Computed properties of CaSnSSe (Pmm2)

CaSnSSe was built from SrSnSSe (Pmm2) by replacing Sr by Ca.

HSE06: hybrid DFT (VASP), gave the structure
r2SCAN: meta-GGA DFT (VASP), relaxed for itself
PET-MAD-S 1.6: machine-learned potential, relaxed for itself
MS2: meta-GGA DFT (GPAW), at the HSE06 geometry

Computing times, on virtual CPUs of a shared Intel Xeon server
Method | k-points | One run
HSE06 (VASP) | 5×4×5 | not given
r2SCAN (VASP) | 7×5×7 | not given
MS2 (GPAW) | 7×5×7 | 2.3 min on 2 CPUs
LMBJ (VASP) | 7×5×7 | not given
PET-MAD-S 1.6 | n/a | under 1 s on 1 CPU
One run is the wall time to compute the 4-atom cell from scratch, at fixed geometry with those k-points, plus any analysis of its bands, orbitals and charges, which differs between methods. Semilocal runs correct the energies, forces and stresses of HSE06 (VASP) for a coarse k-mesh, and a single run's time leaves them out.

The formation energy's elemental references include the S8 molecule.

The crystal is orthorhombic (Pmm2). Its primitive cell in fractional coordinates:
a, b, c = 4.141, 5.9, 4.217 Å; α, β, γ = 90°, 90°, 90°
S 0 0.5 0.0434
Se 0.5 0 0.5003
Ca 0 0 0.0043
Sn 0.5 0.5 0.4686

Ca has 2 S at 2.95 and 4 Se at 2.94 to 2.97 Å; Sn has 4 S at 2.74 to 3.19 and 2 Se at 2.95 Å.

At 0 K, PBEsol in the program Quantum ESPRESSO finds no imaginary vibration at the zone centre. Local-orbital PBEsol in the program SIESTA relaxes the crystal into a higher symmetry, or very nearly so.

Band gap (eV): HSE06 gives 0.34, r2SCAN gives 0.20, MS2 gives 0.07
Formation energy (eV/atom): HSE06 gives −1.293, r2SCAN gives −1.382, PET-MAD-S 1.6 gives −1.388
Volume per atom (Å³): HSE06 gives 25.76, r2SCAN gives 25.75, PET-MAD-S 1.6 gives 25.83
Bulk modulus (GPa): PET-MAD-S 1.6 gives 46
Shear modulus (GPa): PET-MAD-S 1.6 gives 27
Debye temperature from elasticity (K): PET-MAD-S 1.6 gives 279
Highest TO phonon at Γ (cm⁻¹): PET-MAD-S 1.6 gives 187